Computed properties of Ca2RuNbO6 (I4/m)

Ca2RuNbO6 was derived from Sr2RuNbO6 (I4/m; itself made from SrRuO3 by substitution) by replacing Sr by Ca.

Method
PBE: plane-wave DFT (VASP), gave the structure
SevenNet-l3i5: machine-learned potential, relaxed for itself
SCAN: meta-GGA DFT (VASP), at the PBE geometry

Computing times, on virtual CPUs of a shared server
Method | k-points | One run
PBE (VASP) | 8×8×8 | 2.8 min on 4 CPUs
SCAN (VASP) | 8×8×8 | 7 min on 8 CPUs
SevenNet-l3i5 | n/a | under 1 s on 1 CPU
One run is the wall time to compute the 10-atom cell from scratch, at fixed geometry with those k-points, plus any analysis of its bands, orbitals and charges, which differs between methods.

A machine-learned potential finds that this structure, once disturbed, distorts and gains at least 34 meV per atom. The density of states is a broadened average over interpolated bands, and can be 20% or more from the value at the Fermi level itself. PBE often misses the gap of magnetic compounds like this one. Bulk Ca2RuNbO6 was computed with parallel spins. At its relaxed geometry under PBE, one antiparallel start ends about 70 meV per magnetic atom higher, and no other order was tried.

Structure
data_Ca2RuNbO6
_symmetry_space_group_name_H-M 'I4/m'
_symmetry_Int_Tables_number 87
_cell_length_a 5.512
_cell_length_b 5.512
_cell_length_c 7.977
_cell_angle_alpha 90
_cell_angle_beta 90
_cell_angle_gamma 90
loop_
_atom_site_label
_atom_site_fract_x
_atom_site_fract_y
_atom_site_fract_z
O1 0.3105 0.1852 0
O2 0 0 0.2476
Ca1 0 0.5 0.25
Nb1 0 0 0
Ru1 0 0 0.5

Properties
Property | Method and value
Formation energy (eV/atom) | PBE gives −2.413, SevenNet-l3i5 gives −2.324
Spin moment per atom (μB) | PBE gives 0.10, SCAN gives 0.10
Volume per atom (Å³) | PBE gives 12.12, SevenNet-l3i5 gives 12.27
Density of states at E_F (states/eV per atom) | PBE gives 0.37, SCAN gives 0.25

It has no band gap in PBE, and the states at the Fermi level are mainly Ru d and O p.

Stability
At 0 K, SevenNet-l3i5 finds it unstable, with imaginary vibration at the zone centre (down to 134i cm⁻¹).